Relaxed structures: Mn3Si

Films of Mn3Si with (110) faces were cut to different thicknesses. Each has the bulk's composition, and bare surfaces. The in-plane lattice was held at the bulk's, and all atoms relaxed.

The (110) surface of Mn3Si (Fm-3m), 6.0 Å film, spin-polarized, relaxed in PBE (VASP):
12
Lattice="3.9897 0 0 0 5.6423 0 0 0 16.9896" pbc="T T F"
Mn 0 1.394 6.518
Si 1.995 2.821 6.454
Mn 0 4.248 6.518
Mn 1.995 0 6.566
Si 0 0 8.495
Mn 1.995 1.407 8.495
Mn 0 2.821 8.495
Mn 1.995 4.235 8.495
Mn 1.995 0 10.424
Mn 0 1.394 10.471
Si 1.995 2.821 10.536
Mn 0 4.248 10.471

The (110) surface of Mn3Si (Fm-3m), 8.0 Å film, spin-polarized, relaxed in PBE (VASP):
16
Lattice="3.9897 0 0 0 5.6423 0 0 0 18.9844" pbc="T T F"
Mn 1.995 0 6.505
Mn 0 1.388 6.536
Si 1.995 2.821 6.453
Mn 0 4.255 6.536
Si 0 0 8.537
Mn 1.995 1.392 8.462
Mn 0 2.821 8.527
Mn 1.995 4.25 8.462
Si 1.995 2.821 10.447
Mn 1.995 0 10.457
Mn 0 1.429 10.522
Mn 0 4.213 10.522
Mn 1.995 1.434 12.448
Mn 1.995 4.209 12.448
Si 0 0 12.531
Mn 0 2.821 12.479
